Relaxed structures: YNbO4

Films of YNbO4 with (010) faces were cut to different thicknesses. Each has the bulk's composition, and bare surfaces. Indices refer to the conventional cell of the ordered crystal (C2/c). The in-plane lattice was held at the bulk's, and all atoms relaxed.

The (010) surface of YNbO4 (C2/c), 5.5 Å film, relaxed in r2SCAN:
12
Lattice="5.2931 0.0338 0 -0.388 5.0789 0 0 0 17.7696" pbc="T T F"
O 0.987 2.843 6.567
O 3.724 4.809 6.567
Y 2.55 1.287 7.545
Nb -0.291 3.809 7.47
O 1.021 0.053 8.447
O 4.078 2.52 8.447
O 3.668 0.07 9.323
O 1.431 2.503 9.323
Y -0.097 1.27 10.225
Nb 2.356 3.826 10.299
O 3.633 2.86 11.202
O 1.078 4.792 11.202

The (010) surface of YNbO4 (C2/c), 5.5 Å film, relaxed in r2SCAN+D3(BJ)-ATM:
12
Lattice="5.283 0.0303 0 -0.3906 5.0684 0 0 0 17.7696" pbc="T T F"
O 0.983 2.835 6.568
O 3.714 4.798 6.568
Y 2.544 1.282 7.541
Nb -0.293 3.801 7.473
O 1.022 0.052 8.451
O 4.065 2.513 8.451
O 3.664 0.067 9.318
O 1.424 2.498 9.318
Y -0.098 1.267 10.229
Nb 2.349 3.816 10.296
O 3.624 2.85 11.202
O 1.073 4.783 11.202

The (010) surface of YNbO4 (C2/c), 10.9 Å film, relaxed in r2SCAN:
24
Lattice="5.2931 0.0338 0 -0.388 5.0789 0 0 0 23.223" pbc="T T F"
O 1.008 2.883 6.544
O 3.703 4.77 6.544
Y 2.55 1.287 7.522
Nb -0.291 3.809 7.453
O 0.951 0.121 8.41
O 4.148 2.452 8.41
O 1.53 2.615 9.291
O 3.181 5.037 9.291
Y -0.097 1.27 10.191
Nb 2.356 3.826 10.427
O 3.733 2.777 11.249
O 0.978 4.875 11.249
O 3.927 0.238 11.974
O 1.172 2.335 11.974
Nb 2.55 1.287 12.796
Y -0.291 3.809 13.032
O 1.724 0.076 13.932
O 3.375 2.497 13.932
O 0.757 2.661 14.813
O 3.954 4.992 14.813
Y 2.356 3.826 15.701
Nb -0.097 1.27 15.77
O 1.202 0.343 16.679
O 3.897 2.23 16.679

The (010) surface of YNbO4 (C2/c), 10.9 Å film, relaxed in r2SCAN+D3(BJ)-ATM:
24
Lattice="5.283 0.0303 0 -0.3906 5.0684 0 0 0 23.223" pbc="T T F"
O 1.005 2.875 6.551
O 3.693 4.758 6.551
Y 2.544 1.282 7.526
Nb -0.293 3.801 7.462
O 0.951 0.121 8.42
O 4.137 2.444 8.42
O 1.522 2.611 9.293
O 3.175 5.022 9.293
Y -0.098 1.267 10.196
Nb 2.349 3.816 10.432
O 3.723 2.763 11.252
O 0.974 4.87 11.252
O 3.919 0.229 11.971
O 1.169 2.336 11.971
Nb 2.544 1.282 12.791
Y -0.293 3.801 13.027
O 1.717 0.077 13.93
O 3.37 2.488 13.93
O 0.756 2.655 14.803
O 3.941 4.978 14.803
Y 2.349 3.816 15.697
Nb -0.098 1.267 15.761
O 1.2 0.341 16.672
O 3.888 2.224 16.672

The (010) surface of YNbO4 (C2/c), 16.4 Å film, relaxed in r2SCAN:
36
Lattice="5.2931 0.0338 0 -0.388 5.0789 0 0 0 28.6764" pbc="T T F"
O 1.008 2.882 6.524
O 3.703 4.77 6.524
Nb -0.291 3.809 7.433
Y 2.55 1.287 7.503
O 0.951 0.12 8.391
O 4.148 2.453 8.391
O 1.531 2.615 9.271
O 3.18 5.037 9.271
Y -0.097 1.27 10.172
Nb 2.356 3.826 10.407
O 3.734 2.783 11.232
O 0.978 4.87 11.232
O 3.935 0.251 11.951
O 1.164 2.322 11.951
Nb 2.55 1.287 12.779
Y -0.291 3.809 13.004
O 1.796 0.018 13.902
O 3.303 2.555 13.902
O 4.442 0.035 14.774
O 0.657 2.539 14.774
Y 2.356 3.826 15.672
Nb -0.097 1.27 15.897
O 1.289 0.234 16.726
O 3.81 2.339 16.726
O 1.087 2.766 17.445
O 3.624 4.886 17.445
Nb -0.291 3.809 18.27
Y 2.55 1.287 18.504
O 4.178 2.632 19.405
O 0.533 5.02 19.405
O 3.597 0.137 20.286
O 1.502 2.436 20.286
Y -0.097 1.27 21.173
Nb 2.356 3.826 21.243
O 3.654 2.899 22.152
O 1.057 4.753 22.152

The (010) surface of YNbO4 (C2/c), 16.4 Å film, relaxed in r2SCAN+D3(BJ)-ATM:
36
Lattice="5.283 0.0303 0 -0.3906 5.0684 0 0 0 28.6764" pbc="T T F"
O 1.004 2.875 6.54
O 3.693 4.758 6.54
Y 2.544 1.282 7.516
Nb -0.293 3.801 7.451
O 0.951 0.12 8.41
O 4.137 2.444 8.41
O 1.524 2.611 9.281
O 3.173 5.022 9.281
Y -0.098 1.267 10.185
Nb 2.349 3.816 10.421
O 3.724 2.768 11.244
O 0.973 4.865 11.244
O 3.927 0.241 11.955
O 1.161 2.323 11.955
Nb 2.544 1.282 12.782
Y -0.293 3.801 13.009
O 1.79 0.018 13.908
O 3.298 2.547 13.908
O 4.431 0.033 14.769
O 0.656 2.532 14.769
Y 2.349 3.816 15.668
Nb -0.098 1.267 15.895
O 1.285 0.226 16.721
O 3.802 2.338 16.721
O 1.083 2.753 17.433
O 3.614 4.88 17.433
Nb -0.293 3.801 18.256
Y 2.544 1.282 18.492
O 4.165 2.626 19.395
O 0.532 5.007 19.395
O 3.592 0.135 20.267
O 1.495 2.429 20.267
Y -0.098 1.267 21.161
Nb 2.349 3.816 21.225
O 3.646 2.89 22.136
O 1.051 4.743 22.136
